Crystal record: AgLaF4 (P-6m2)

This crystal was modelled from NaLaF4 (P-6m2; itself made from BaF2 by substitution) by replacing Na by Ag.

We optimised the atoms and lattice with plane-wave PBEsol in Quantum ESPRESSO, keeping the symmetry. We then ran the hybrid HSE06@PBE (GPAW) and SCAN (VASP) on the result. For comparison we relaxed it with the machine-learned potential SevenNet-0+D3(BJ).

Computing times, on virtual CPUs of a shared server
Method | k-points | One run
PBEsol (Quantum ESPRESSO) | 7×7×5 | 2 min on 1 CPU
SCAN (VASP) | 7×7×5 | not given
HSE06@PBE (GPAW) | 4×4×3 | not given
SevenNet-0+D3(BJ) | n/a | under 1 s on 1 CPU
One run is the wall time to compute the 6-atom cell from scratch, at fixed geometry with those k-points, plus any analysis of its bands, orbitals and charges, which differs between methods.

A machine-learned potential finds that this structure, once disturbed, distorts and gains at least 123 meV per atom.

Property | Method and value
Band gap (eV) | PBEsol gives 2.44, HSE06@PBE gives 4.58, SCAN gives 3.04
Formation energy (eV/atom) | PBEsol gives −2.932, SevenNet-0+D3(BJ) gives −2.955
Volume per atom (Å³) | PBEsol gives 12.94, SevenNet-0+D3(BJ) gives 13.19
Harmonic-mean electron mass (m_e) | PBEsol gives 0.491, SCAN gives 0.530

In PBEsol the gap is direct; the valence edge is mainly Ag d and F p. RPBE in the program VASP has no result, as it relaxes the crystal to another structure.

At 0 K, SevenNet-0+D3(BJ) finds it unstable against strain.

The crystal is hexagonal (P-6m2). Its primitive cell in POSCAR format:
AgLaF4
1.0
4.074 0 0
-2.037 3.5282 0
0 0 5.4024
F Ag La
4 1 1
Direct
0.6667 0.3333 0.2243
0.6667 0.3333 0.7757
0.3333 0.6667 0
0 0 0.5
0.3333 0.6667 0.5
0 0 0